AlNbO2 (R-3m)

This crystal was derived from ScNbO2 (R-3m; itself made from TiC by substitution) by replacing Sc by Er, then replacing Er by Al.

VASP relaxed the cell in PBEsol, with PBE PAW potentials (O, Al, Nb_sv), a 520 eV cutoff, Gaussian smearing of 0.1 eV. A copy was also relaxed with the machine-learned potential SevenNet-l3i5.

Computing times, on virtual CPUs of a shared server
Method | k-points | One run
PBEsol (VASP) | 13×13×13 | 68 s on 1 CPU
SevenNet-l3i5 | n/a | under 1 s on 1 CPU
One run is the wall time to compute the 4-atom cell from scratch, at fixed geometry with those k-points, plus any analysis of its bands, orbitals and charges, which differs between methods.

The cell's proportions changed by 39% as it relaxed. A machine-learned potential finds that this structure, once disturbed, distorts and gains at least 390 meV per atom. The density of states is a broadened average over interpolated bands, and can be 20% or more from the value at the Fermi level itself. The Fermi velocity is from interpolated bands, which at times puts it 10 to 20% too low.

The crystal is trigonal (R-3m). Its primitive cell in extended XYZ format, in Å:
4
Lattice="1.3931 2.4129 0 -1.3931 2.4129 0 0 -1.6086 6.2183" pbc="T T T"
O 0 3.217 1.007
O 0 0 5.211
Al 0 0 0
Nb 0 1.609 3.109

Formation energy (eV/atom): PBEsol gives −1.848, SevenNet-l3i5 gives −1.873
Volume per atom (Å³): PBEsol gives 10.45, SevenNet-l3i5 gives 10.14
Density of states at E_F (states/eV per atom): PBEsol gives 0.45
Mean Fermi velocity (10⁵ m/s): PBEsol gives 3.0

It has no band gap in PBEsol, and the states at the Fermi level are mainly Nb d. With 17×17×17 k-points in place of 13×13×13, PBEsol gives a density of states at E_F of 0.50 states/eV per atom.

At 0 K, SevenNet-l3i5 finds it unstable against strain.